Relaxed structures: ZrPdSn

Biaxial strain was applied to ZrPdSn in the (111) plane. Positive strain is tensile. The atoms and the rest of the lattice relaxed, so that the only stress is the imposed one.

ZrPdSn (F-43m), -1.5% biaxial strain in the (111) plane, relaxed in PBE (our DFT code):
{"group": "R3m", "cell": {"a": 4.451, "c": 11.199}, "sites": [["Pd", "3a", 0, 0, 0.2503], ["Sn", "3a", 0, 0, 0.4984], ["Zr", "3a", 0, 0, 0.0013]]}

ZrPdSn (F-43m), -1.5% biaxial strain in the (111) plane, relaxed in PBEsol (VASP):
{"group": "R3m", "cell": {"a": 4.395, "c": 11.06}, "sites": [["Pd", "3a", 0, 0, 0.2503], ["Sn", "3a", 0, 0, 0.4984], ["Zr", "3a", 0, 0, 0.0013]]}

ZrPdSn (F-43m), -0.75% biaxial strain in the (111) plane, relaxed in PBE (our DFT code):
{"group": "R3m", "cell": {"a": 4.485, "c": 11.133}, "sites": [["Pd", "3a", 0, 0, 0.2502], ["Sn", "3a", 0, 0, 0.4992], ["Zr", "3a", 0, 0, 0.0006]]}

ZrPdSn (F-43m), -0.75% biaxial strain in the (111) plane, relaxed in PBEsol (VASP):
{"group": "R3m", "cell": {"a": 4.428, "c": 10.993}, "sites": [["Pd", "3a", 0, 0, 0.2502], ["Sn", "3a", 0, 0, 0.4992], ["Zr", "3a", 0, 0, 0.0007]]}

ZrPdSn (F-43m), +0.75% biaxial strain in the (111) plane, relaxed in PBE (our DFT code):
{"group": "R3m", "cell": {"a": 4.553, "c": 11.008}, "sites": [["Pd", "3a", 0, 0, 0.2498], ["Sn", "3a", 0, 0, 0.5008], ["Zr", "3a", 0, 0, 0.9994]]}

ZrPdSn (F-43m), +0.75% biaxial strain in the (111) plane, relaxed in PBEsol (VASP):
{"group": "R3m", "cell": {"a": 4.495, "c": 10.865}, "sites": [["Pd", "3a", 0, 0, 0.2498], ["Sn", "3a", 0, 0, 0.5008], ["Zr", "3a", 0, 0, 0.9993]]}

ZrPdSn (F-43m), +1.5% biaxial strain in the (111) plane, relaxed in PBE (our DFT code):
{"group": "R3m", "cell": {"a": 4.587, "c": 10.947}, "sites": [["Pd", "3a", 0, 0, 0.2497], ["Sn", "3a", 0, 0, 0.5016], ["Zr", "3a", 0, 0, 0.9987]]}

ZrPdSn (F-43m), +1.5% biaxial strain in the (111) plane, relaxed in PBEsol (VASP):
{"group": "R3m", "cell": {"a": 4.529, "c": 10.804}, "sites": [["Pd", "3a", 0, 0, 0.2497], ["Sn", "3a", 0, 0, 0.5017], ["Zr", "3a", 0, 0, 0.9986]]}

ZrPdSn (F-43m), +1.5% biaxial strain in the (111) plane, relaxed in r2SCAN (VASP):
{"group": "R3m", "cell": {"a": 4.566, "c": 10.898}, "sites": [["Pd", "3a", 0, 0, 0.2497], ["Sn", "3a", 0, 0, 0.5015], ["Zr", "3a", 0, 0, 0.9988]]}

ZrPdSn (F-43m), +1.5% biaxial strain in the (111) plane, other dimensions held, relaxed in PBE (our DFT code):
{"group": "R3m", "cell": {"a": 4.587, "c": 11.069}, "sites": [["Pd", "3a", 0, 0, 0.2498], ["Sn", "3a", 0, 0, 0.5009], ["Zr", "3a", 0, 0, 0.9993]]}

ZrPdSn (F-43m), +1.5% biaxial strain in the (111) plane, other dimensions held, relaxed in PBEsol (VASP):
{"group": "R3m", "cell": {"a": 4.529, "c": 10.929}, "sites": [["Pd", "3a", 0, 0, 0.2498], ["Sn", "3a", 0, 0, 0.5009], ["Zr", "3a", 0, 0, 0.9993]]}
